Crystal record: Cd5Hg3S7Te (Cm)

This crystal was modelled from Cd5Zn3S7Te (Cm; itself made from CdS by substitution) by replacing Zn by Hg.

How was it computed?
The geometry is from HSE06 (VASP, 450 eV cutoff) under symmetry constraints. Values from r2SCAN (VASP) follow a separate relaxation.

Computing times, on virtual CPUs of a shared Intel Xeon server
Method | k-points | One run
HSE06 (VASP) | 2×2×2 | not given
r2SCAN (VASP) | 4×4×4 | not given
GLLB-SC (GPAW) | 4×4×4 | 2.6 min on 6 CPUs
TASK (VASP) | 4×4×4 | not given
CAM-B3LYP (VASP) | 2×2×2 | not given
One run is the wall time to compute the 16-atom cell from scratch, at fixed geometry with those k-points, plus any analysis of its bands, orbitals and charges, which differs between methods. Semilocal runs correct the energies, forces and stresses of HSE06 (VASP) for a coarse k-mesh, and a single run's time leaves them out.

Spin-orbit coupling is left out of the properties listed below, though the crystal holds Hg and Te. The formation energy's elemental references include the S8 molecule. The HSE06 k-mesh is coarse, which can put its gap about 0.1 eV off.

What does the calculation predict?
Property | HSE06 | r2SCAN
Band gap (eV) | 1.18 | 0.62
Formation energy (eV/atom) | −0.516 | −0.531
Volume per atom (Å³) | 26.83 | 26.81

In HSE06 the gap is direct; the valence edge is mainly S p and Te p; the conduction edge is mainly S s, Hg s and Cd s. CAM-B3LYP typically makes a semiconductor's gap 2.5 eV too wide. The hybrid CAM-B3LYP in the program VASP disagrees on the band gap, giving 3.69 eV. Local-orbital PBEsol in the program GPAW disagrees on the band gap, giving 0.18 eV.

What is known of its stability?
At 0 K, the machine-learned potential PET-OMat-S finds no imaginary vibration in a supercell of 32 atoms.

Where are the atoms?
The crystal is monoclinic, Cm (No. 8), with a = 14.660 Å, b = 8.478 Å, c = 6.907 Å, β = 90.0°. Its sites are S 4b (0.4166, 0.252, 0.876), 2a (0.3377, 0, 0.378), 2a (0.8343, 0, 0.382), 4b (0.0813, 0.255, 0.377), 2a (0.6687, 0, 0.879); Hg 2a (0.3403, 0, 0.005), 2a (0.8350, 0, 0.008), 2a (0.6676, 0, 0.506); Cd 4b (0.4164, 0.250, 0.505), 2a (0.1674, 0, 0.459), 4b (0.0780, 0.268, 0.008); Te 2a (0.1642, 0, 0.867).